Relaxed structures: SrTiO3

A uniaxial stress strained SrTiO3 along [111]. Positive strain is tensile. The atoms and the rest of the lattice relaxed, so that the only stress is the imposed one.

SrTiO3 (Pm-3m), +0.75% uniaxial strain along [111], relaxed in PBE (Quantum ESPRESSO):
{"group": "R-3m", "cell": {"a": 5.551, "c": 6.862}, "sites": [["O", "9e", 0, 0.5, 0], ["Sr", "3a", 0, 0, 0], ["Ti", "3b", 0, 0, 0.5]]}

SrTiO3 (Pm-3m), +1.5% uniaxial strain along [111], relaxed in PBE (Quantum ESPRESSO):
{"group": "R-3m", "cell": {"a": 5.542, "c": 6.913}, "sites": [["O", "9e", 0, 0.5, 0], ["Sr", "3a", 0, 0, 0], ["Ti", "3b", 0, 0, 0.5]]}

SrTiO3 (Pm-3m), +2.25% uniaxial strain along [111], relaxed in PBE (Quantum ESPRESSO):
{"group": "R-3m", "cell": {"a": 5.533, "c": 6.964}, "sites": [["O", "9e", 0, 0.5, 0], ["Sr", "3a", 0, 0, 0], ["Ti", "3b", 0, 0, 0.5]]}

SrTiO3 (Pm-3m), +2.25% uniaxial strain along [111], other dimensions held, relaxed in PBE (Quantum ESPRESSO):
{"group": "R-3m", "cell": {"a": 5.561, "c": 6.964}, "sites": [["O", "9e", 0, 0.5, 0], ["Sr", "3a", 0, 0, 0], ["Ti", "3b", 0, 0, 0.5]]}
